Relaxed structures: CdHgS2

Superlattices of CdHgS2 and CdZnS2 were built with (11-20) interfaces. Each has n planes of Hg and then n of Zn, and n was varied. Indices refer to the conventional cell of the ordered crystal (R3m). On the cubic axes of the simpler crystal in which Cd and Hg aren't told apart, (11-20) is of the type {110}. Each stands free: its atoms and lattice relaxed, so the two kinds of layer share one in-plane lattice. The two pure crystals are given unstrained, in the same structure.

Cd2ZnHgS4 (Pm), 1 + 1 superlattice, relaxed in r2SCAN (VASP):
{"group": "Pm", "cell": {"a": 7.076, "b": 4.066, "c": 7.094, "beta": 109.64}, "sites": [["Cd", "1a", 0.4989, 0, 0.5007], ["Cd", "1b", 0.4977, 0.5, 0.9961], ["Hg", "1b", 0.0058, 0.5, 0.5082], ["S", "1a", 0.1194, 0, 0.352], ["S", "1a", 0.6441, 0, 0.8794], ["S", "1b", 0.1127, 0.5, 0.8915], ["S", "1b", 0.6236, 0.5, 0.3724], ["Zn", "1a", 0.9977, 0, 0.9998]]}

Cd2ZnHgS4 (Pm), 1 + 1 superlattice, relaxed in PBEsol (VASP):
{"group": "Pm", "cell": {"a": 7.024, "b": 4.038, "c": 7.032, "beta": 109.6}, "sites": [["Cd", "1a", 0.4989, 0, 0.5014], ["Cd", "1b", 0.4973, 0.5, 0.9962], ["Hg", "1b", 0.0052, 0.5, 0.5068], ["S", "1a", 0.1198, 0, 0.3527], ["S", "1a", 0.6439, 0, 0.8801], ["S", "1b", 0.113, 0.5, 0.8906], ["S", "1b", 0.6236, 0.5, 0.3731], ["Zn", "1a", 0.9982, 0, 0.999]]}

Cd2ZnHgS4 (Pm), 1 + 1 superlattice, relaxed in LDA (SIESTA):
{"group": "Pm", "cell": {"a": 6.953, "b": 4.008, "c": 6.976, "beta": 109.67}, "sites": [["Cd", "1a", 0.4993, 0, 0.5001], ["Cd", "1b", 0.4968, 0.5, 0.9968], ["Hg", "1b", 0.0085, 0.5, 0.5082], ["S", "1a", 0.1203, 0, 0.3534], ["S", "1a", 0.6405, 0, 0.8789], ["S", "1b", 0.113, 0.5, 0.8911], ["S", "1b", 0.6243, 0.5, 0.3732], ["Zn", "1a", 0.9973, 0, 0.9984]]}

Cd2ZnHgS4 (Pc), 2 + 2 superlattice, relaxed in PBEsol (VASP):
{"group": "Pc", "cell": {"a": 7.01, "b": 8.107, "c": 6.991, "beta": 109.3}, "sites": [["Cd", "2a", 0.501, 0.1317, 0.5011], ["Cd", "2a", 0.5029, 0.3804, 0.9998], ["Hg", "2a", 0.9966, 0.132, 0.0001], ["S", "2a", 0.3519, 0.3761, 0.6197], ["S", "2a", 0.3805, 0.1249, 0.123], ["S", "2a", 0.8813, 0.141, 0.6123], ["S", "2a", 0.8855, 0.3928, 0.1429], ["Zn", "2a", 0.0002, 0.3802, 0.5011]]}

Cd2ZnHgS4 (Pc), 2 + 2 superlattice, relaxed in LDA (SIESTA):
{"group": "Pc", "cell": {"a": 6.94, "b": 8.044, "c": 6.938, "beta": 109.35}, "sites": [["Cd", "2a", 0.5009, 0.1317, 0.5], ["Cd", "2a", 0.5029, 0.3799, 0.0003], ["Hg", "2a", 0.9943, 0.1344, 0.999], ["S", "2a", 0.3545, 0.376, 0.6207], ["S", "2a", 0.3806, 0.1246, 0.1224], ["S", "2a", 0.8812, 0.1391, 0.6121], ["S", "2a", 0.885, 0.3934, 0.1435], ["Zn", "2a", 0.0005, 0.3793, 0.5019]]}
